Relaxed structures: NbTiSi4

In NbTiSi4 at 2.5 GPa, every Ti atom was replaced by V or Zr. Each began in the structure of NbTiSi4, and the atoms and the lattice relaxed at 2.5 GPa within its symmetry.

NbVSi4 (F222), at 2.5 GPa, relaxed in PBE (VASP):
{"group": "F222", "cell": {"a": 4.664, "b": 8.224, "c": 8.55}, "sites": [["Nb", "4b", 0, 0, 0.5], ["Si", "8f", 0, 0.1601, 0], ["Si", "8i", 0.25, 0.0959, 0.25], ["V", "4d", 0.25, 0.25, 0.75]]}

NbZrSi4 (F222), at 2.5 GPa, relaxed in PBE (VASP):
{"group": "F222", "cell": {"a": 4.953, "b": 8.487, "c": 8.776}, "sites": [["Nb", "4b", 0, 0, 0.5], ["Si", "8f", 0, 0.1556, 0], ["Si", "8i", 0.25, 0.0963, 0.25], ["Zr", "4d", 0.25, 0.25, 0.75]]}
